Relaxed structures: BaPt2GeBi

Films of BaPt2GeBi with (010) faces were cut to different thicknesses. Each has the bulk's composition, and bare surfaces. Indices refer to the conventional cell of the ordered crystal (P21/m). The in-plane lattice was held at the bulk's, and all atoms relaxed.

The (010) surface of BaPt2GeBi (P21/m), 4.7 Å film, relaxed in r2SCAN:
10
Lattice="10.4026 0.0127 0 -0.0679 4.8122 0 0 0 15.3303" pbc="T T F"
Ba 2.873 1.03 6.112
Bi 9.805 4.012 6.273
Ge 6.566 1.277 6.711
Pt 5.571 3.625 6.92
Pt 8.928 1.663 7.403
Pt 1.406 3.162 7.927
Pt 4.763 1.2 8.411
Ge 3.769 3.548 8.62
Bi 0.529 0.813 9.057
Ba 7.462 3.795 9.218

The (010) surface of BaPt2GeBi (P21/m), 4.7 Å film, relaxed in PBEsol:
10
Lattice="10.2939 0 0 -0.073 4.7692 0 0 0 15.3303" pbc="T T F"
Ba 2.835 0.992 6.126
Bi 9.664 4.021 6.26
Ge 6.534 1.255 6.738
Pt 5.538 3.586 6.935
Pt 8.882 1.683 7.435
Pt 1.339 3.086 7.895
Pt 4.683 1.183 8.396
Ge 3.687 3.514 8.593
Bi 0.557 0.748 9.07
Ba 7.386 3.777 9.204

The (010) surface of BaPt2GeBi (P21/m), 7.0 Å film, relaxed in r2SCAN:
15
Lattice="10.4026 0.0127 0 -0.0679 4.8122 0 0 0 17.6606" pbc="T T F"
Bi 10.243 3.596 6.212
Ba 2.741 1.192 6.373
Ge 6.324 1.16 6.639
Pt 8.783 1.169 6.637
Pt 5.273 3.563 6.906
Bi 0.053 1.174 8.83
Pt 5.087 1.182 8.83
Pt 1.389 3.597 8.83
Ge 3.815 3.597 8.83
Ba 7.74 3.572 8.83
Pt 5.273 3.563 10.755
Ge 6.324 1.16 11.022
Pt 8.783 1.169 11.024
Ba 2.741 1.192 11.288
Bi 10.243 3.596 11.449

The (010) surface of BaPt2GeBi (P21/m), 7.0 Å film, relaxed in PBEsol:
15
Lattice="10.2939 0 0 -0.073 4.7692 0 0 0 17.6606" pbc="T T F"
Bi 10.142 3.553 6.232
Ba 2.719 1.181 6.422
Ge 6.257 1.139 6.634
Pt 8.703 1.146 6.628
Pt 5.223 3.519 6.909
Bi 0.03 1.166 8.83
Pt 5.013 1.168 8.83
Ba 7.644 3.528 8.83
Pt 1.347 3.569 8.83
Ge 3.761 3.562 8.83
Pt 5.223 3.519 10.751
Ge 6.257 1.139 11.027
Pt 8.703 1.146 11.032
Ba 2.719 1.181 11.238
Bi 10.142 3.553 11.428
